Crystal record: Sr2BrI3 (P3m1)

This crystal was modelled from Pb2BrI3 (P3m1; itself made from PbI2 by substitution) by replacing Pb by Sr.

How was it computed?
VASP relaxed the cell in PBE+D3(BJ), with PBE PAW potentials (Br, Sr_sv, I), a 450 eV cutoff, Gaussian smearing of 0.02 eV. That geometry also served for the hybrid HSE06@PBE (GPAW). A copy was also relaxed with the machine-learned potential SevenNet-l3i5+D3(BJ).

Computing times, on virtual CPUs of a shared server
Method | k-points | One run
PBE+D3(BJ) (VASP) | 7×7×2 | not given
r2SCAN+D3(BJ) (GPAW) | 7×7×2 | 2.6 min on 4 CPUs
HSE06@PBE (GPAW) | 4×4×1 | 47 s on 2 CPUs
SevenNet-l3i5+D3(BJ) | n/a | under 1 s on 1 CPU
One run is the wall time to compute the 6-atom cell from scratch, at fixed geometry with those k-points, plus any analysis of its bands, orbitals and charges, which differs between methods.

Spin-orbit coupling is left out of the properties listed below, though the crystal holds I. The formation energy's elemental references include the Br2 molecule and the I2 molecule.

Where are the atoms?
The crystal is trigonal (P3m1). Its primitive cell in fractional coordinates:
a, b, c = 4.696, 4.696, 13.323 Å; α, β, γ = 90°, 90°, 120°
Br 0.3333 0.6667 0.6252
I 0.6667 0.3333 0.1307
I 0 0 0.8562
I 0 0 0.3776
Sr 0.6667 0.3333 0.5164
Sr 0.3333 0.6667 0.9939

What is known of its stability?
At 0 K, PBE+D3(BJ) finds a vibration that is very soft or unstable, though local-orbital BLYP+D3 in the program SIESTA finds no imaginary vibration at the zone centre.

What does the calculation predict?
Band gap (eV): PBE+D3(BJ) gives 3.79, HSE06@PBE gives 4.81
Formation energy (eV/atom): PBE+D3(BJ) gives −2.096, SevenNet-l3i5+D3(BJ) gives −2.091
Volume per atom (Å³): PBE+D3(BJ) gives 42.41, SevenNet-l3i5+D3(BJ) gives 41.97
Bulk modulus (GPa): PBE+D3(BJ) gives 13, SevenNet-l3i5+D3(BJ) gives 12

In PBE+D3(BJ) the gap is indirect; the valence edge is mainly I p; the conduction edge is mainly Sr d.